Crystal record: Zr3PdCu2Al3 (P-62m)

Zr3PdCu2Al3 was built from Zr3NiCu2Al3 (P-62m) by replacing Ni by Pd.

Method
r2SCAN: meta-GGA DFT (our DFT code), gave the structure
HSE06: hybrid DFT (our DFT code), relaxed for itself
PBEsol: plane-wave DFT (our DFT code), relaxed for itself

Computing times, on virtual CPUs of a shared AMD EPYC server
Method | k-points | One run
r2SCAN (our DFT code) | 5×5×8 | 54 s on 1 CPU
PBEsol (our DFT code) | 5×5×8 | 39 s on 1 CPU
rMS-RPBEl (VASP) | 5×5×8 | not given
MS2 (GPAW) | 5×5×8 | not given
HSE06 (our DFT code) | 5×5×8 | 92 s on 4 CPUs
HSE12s+SOC (our DFT code) | 5×5×8 | 3.9 min on 16 CPUs
One run is the wall time to compute the 9-atom cell from scratch, at fixed geometry with those k-points, plus any analysis of its bands, orbitals and charges, which differs between methods.

The resistivity is only the part that phonons cause in a perfect, ordered crystal, by the Boltzmann equation with harmonic phonons and no thermal expansion. In tests, half of 74 compounds measured 1.1 to 2 times r2SCAN's value, or 1.2 to 2.1 times PBEsol's, in part from their defects. A quarter measured more, carbides often several times as much, and a few about a third less than was computed. The mean over directions is the inverse of the mean conductivity, and is near a polycrystal's value. HSE06 tends to make a metal's bands too wide and its moments too large, so a GGA is often nearer to measurement.

Structure
The crystal is hexagonal (P-62m). Its primitive cell in extended XYZ format, in Å:
9
Lattice="6.5857 0 0 -3.2928 5.7034 0 0 0 4.0493" pbc="T T T"
Al -0.822 1.424 2.025
Al 1.644 0 2.025
Al 2.471 4.279 2.025
Pd 0 0 0
Cu 3.293 1.901 2.025
Cu 0 3.802 2.025
Zr -1.903 3.297 0
Zr 3.807 0 0
Zr 1.389 2.407 0

Properties
Method | Formation energy (eV/atom) | Volume per atom (Å³) | Resistivity from phonons at 300 K (mean over directions), in μΩ cm | Bulk modulus (GPa)
r2SCAN | −0.620 | 16.90 | 43.4 | n/a
HSE06 | −0.629 | 16.94 | n/a | 134
PBEsol | −0.586 | 16.58 | 51.7 | 138

It has no band gap in r2SCAN. It has none in HSE06 or HSE12s+SOC either.

Stability
At 0 K, r2SCAN finds no imaginary vibration in a supercell of 108 atoms.